Orthorhombic Ta3NbAu6 from first principles

Ta3NbAu6 was built from Nb2Au3 (I4/mmm) by replacing 75% of the Nb by Ta in an ordered pattern.

r2SCAN: meta-GGA DFT (our DFT code), gave the structure
HSE06: hybrid DFT (our DFT code), relaxed for itself
PBEsol: plane-wave DFT (our DFT code), relaxed for itself
PET-OMAD-S: machine-learned potential, relaxed for itself

Computing times, on virtual CPUs of a shared AMD EPYC server
Method | k-points | One run
r2SCAN (our DFT code) | 8×8×8 | 3.6 min on 1 CPU
PBEsol (our DFT code) | 8×8×8 | 3 min on 1 CPU
TASK (VASP) | 8×8×8 | not given
r2SCAN+SOC (our DFT code) | 8×8×8 | 2.9 min on 16 CPUs
HSE06 (our DFT code) | 8×8×8 | 98 s on 16 CPUs
PET-OMAD-S | n/a | under 1 s on 1 CPU
One run is the wall time to compute the 10-atom cell from scratch, at fixed geometry with those k-points, plus any analysis of its bands, orbitals and charges, which differs between methods.

HSE06 tends to make a metal's bands too wide and its moments too large, so a GGA is often nearer to measurement. The density of states is a broadened average over interpolated bands, and can be 20% or more from the value at the Fermi level itself.

The crystal is orthorhombic (Amm2). Its primitive cell in POSCAR format:
Ta3NbAu6
1.0
2.9077 2.9077 0
2.9064 -2.9064 0
-1.4539 -1.4539 -10.2914
Ta Nb Au
3 1 6
Direct
0.6001 0 0.2002
0.1002 0.5 0.2005
0.8998 0.5 0.7996
0.3999 0 0.7999
0.0005 0 0.0009
0.5004 0.5 0.0009
0.8028 0 0.6057
0.3028 0.5 0.6057
0.6966 0.5 0.3932
0.1967 0 0.3934

At 0 K, r2SCAN finds no imaginary vibration at the zone centre.

Formation energy (eV/atom): r2SCAN gives −0.087, HSE06 gives −0.060, PBEsol gives −0.118, PET-OMAD-S gives −0.133
Volume per atom (Å³): r2SCAN gives 17.39, HSE06 gives 17.36, PBEsol gives 17.01, PET-OMAD-S gives 16.95
Bulk modulus (GPa): PBEsol gives 200, PET-OMAD-S gives 182
Density of states within 0.4 eV of E_F (states/eV per atom): r2SCAN gives 0.63, HSE06 gives 0.52, PBEsol gives 0.67
Shear modulus (GPa): PBEsol gives 64, PET-OMAD-S gives 58
Debye temperature from elasticity (K): PBEsol gives 247, PET-OMAD-S gives 236

It has no band gap in r2SCAN. It has none in HSE06 either.